Relaxed structures: VP4

In VP4, every P atom was replaced by As or Sb. Each began in the structure of VP4, and the atoms and the lattice relaxed within its symmetry.

VP4 (C2/c), relaxed in PBEsol (our DFT code):
{"group": "C2/c", "cell": {"a": 5.211, "b": 10.891, "c": 5.745, "beta": 110.14}, "sites": [["P", "8f", 0.2256, 0.4091, 0.8248], ["P", "8f", 0.2265, 0.28, 0.3091], ["V", "4e", 0, 0.0609, 0.75]]}

VAs4 (C2/c), relaxed in PBEsol (our DFT code):
{"group": "C2/c", "cell": {"a": 5.632, "b": 11.59, "c": 6.129, "beta": 109.92}, "sites": [["As", "8f", 0.2305, 0.286, 0.3069], ["As", "8f", 0.2349, 0.4134, 0.8322], ["V", "4e", 0, 0.0587, 0.75]]}

VAs4 (C2/c), relaxed in HSE06 (our DFT code):
{"group": "C2/c", "cell": {"a": 5.608, "b": 11.623, "c": 6.154, "beta": 109.96}, "sites": [["As", "8f", 0.23, 0.2837, 0.3075], ["As", "8f", 0.2351, 0.4141, 0.8302], ["V", "4e", 0, 0.06, 0.75]]}

VAs4 (C2/c), relaxed in LDA (CP2K):
{"group": "C2/c", "cell": {"a": 5.602, "b": 11.516, "c": 6.09, "beta": 109.93}, "sites": [["As", "8f", 0.2308, 0.2865, 0.3069], ["As", "8f", 0.2356, 0.4133, 0.833], ["V", "4e", 0, 0.0585, 0.75]]}

VSb4 (C2/c), spin-polarized, relaxed in r2SCAN (our DFT code) (doubtful):
{"group": "C2/c", "cell": {"a": 6.424, "b": 12.998, "c": 7.501, "beta": 112.71}, "sites": [["Sb", "8f", 0.2346, 0.2724, 0.8108], ["Sb", "8f", 0.2418, 0.4285, 0.3415], ["V", "4e", 0, 0.0755, 0.25]]}

VSb4 (C2/c), spin-polarized, relaxed in HSE06 (our DFT code) (doubtful):
{"group": "C2/c", "cell": {"a": 6.421, "b": 13.0, "c": 7.539, "beta": 113.03}, "sites": [["Sb", "8f", 0.2343, 0.2697, 0.8117], ["Sb", "8f", 0.241, 0.4277, 0.3404], ["V", "4e", 0, 0.0771, 0.25]]}

VSb4 (C2/c), spin-polarized, relaxed in LDA (CP2K) (doubtful):
{"group": "C2/c", "cell": {"a": 6.284, "b": 12.732, "c": 6.732, "beta": 109.47}, "sites": [["Sb", "8f", 0.2366, 0.2939, 0.3038], ["Sb", "8f", 0.2449, 0.4171, 0.8413], ["V", "4e", 0, 0.0569, 0.75]]}
